Relaxed structures: Ca2AgZn3Sn4

One point defect at a time was put into Ca2AgZn3Sn4: Sn vacancy (site 1 of 3); Zn-on-Sn antisite (site 1 of 3). The perfect cell has 30 atoms. Its lattice was held, and the atoms relaxed.

Ca2AgZn3Sn4 (P-4m2), relaxed in r2SCAN:
{"group": "P-4m2", "cell": {"a": 4.511, "c": 11.573}, "sites": [["Ag", "1a", 0, 0, 0], ["Ca", "2g", 0, 0.5, 0.7622], ["Sn", "1c", 0.5, 0.5, 0.5], ["Sn", "1d", 0, 0, 0.5], ["Sn", "2g", 0, 0.5, 0.1378], ["Zn", "1b", 0.5, 0.5, 0], ["Zn", "2g", 0, 0.5, 0.3595]]}

Ca2AgZn3Sn4 (started in P-4m2), relaxed in PBEsol (doubtful: it relaxed to a cell whose proportions differ from the given one's by over 8%):
{"group": "C222", "cell": {"a": 6.323, "b": 6.327, "c": 11.501}, "sites": [["Ag", "2a", 0, 0, 0], ["Ca", "4k", 0.25, 0.25, 0.763], ["Sn", "2c", 0, 0.5, 0.5], ["Sn", "2d", 0, 0, 0.5], ["Sn", "4k", 0.25, 0.25, 0.1373], ["Zn", "2b", 0, 0.5, 0], ["Zn", "4k", 0.25, 0.25, 0.3588]]}

A neutral Zn-on-Sn antisite (site 1 of 3) in Ca2AgZn3Sn4 (P-4m2), 30-atom cell, relaxed in r2SCAN:
{"group": "C222", "cell": {"a": 6.38, "b": 19.138, "c": 11.573}, "sites": [["Ag", "2b", 0, 0.5, 0], ["Ag", "4g", 0, 0.1664, 0], ["Ca", "4k", 0.25, 0.25, 0.2444], ["Ca", "8l", 0.2491, 0.0833, 0.7572], ["Sn", "2c", 0, 0.5, 0.5], ["Sn", "4h", 0, 0.1604, 0.5], ["Sn", "4h", 0, 0.3365, 0.5], ["Sn", "4k", 0.25, 0.25, 0.8607], ["Sn", "8l", 0.249, 0.4165, 0.1392], ["Zn", "2a", 0, 0, 0], ["Zn", "2d", 0, 0, 0.5], ["Zn", "4g", 0, 0.3331, 0], ["Zn", "4k", 0.25, 0.25, 0.6368], ["Zn", "8l", 0.2338, 0.0753, 0.3618]]}

A neutral Zn-on-Sn antisite (site 1 of 3) in Ca2AgZn3Sn4 (P-4m2), 30-atom cell, relaxed in PBEsol (doubtful: it relaxed to a cell whose proportions differ from the given one's by over 8%):
{"group": "C222", "cell": {"a": 6.327, "b": 18.969, "c": 11.501}, "sites": [["Ag", "2b", 0, 0.5, 0], ["Ag", "4g", 0, 0.1664, 0], ["Ca", "4k", 0.25, 0.25, 0.244], ["Ca", "8l", 0.2494, 0.0833, 0.7577], ["Sn", "2c", 0, 0.5, 0.5], ["Sn", "4h", 0, 0.1609, 0.5], ["Sn", "4h", 0, 0.3363, 0.5], ["Sn", "4k", 0.25, 0.25, 0.8612], ["Sn", "8l", 0.249, 0.4164, 0.1389], ["Zn", "2a", 0, 0, 0], ["Zn", "2d", 0, 0, 0.5], ["Zn", "4g", 0, 0.3332, 0], ["Zn", "4k", 0.25, 0.25, 0.6374], ["Zn", "8l", 0.2327, 0.0751, 0.3615]]}
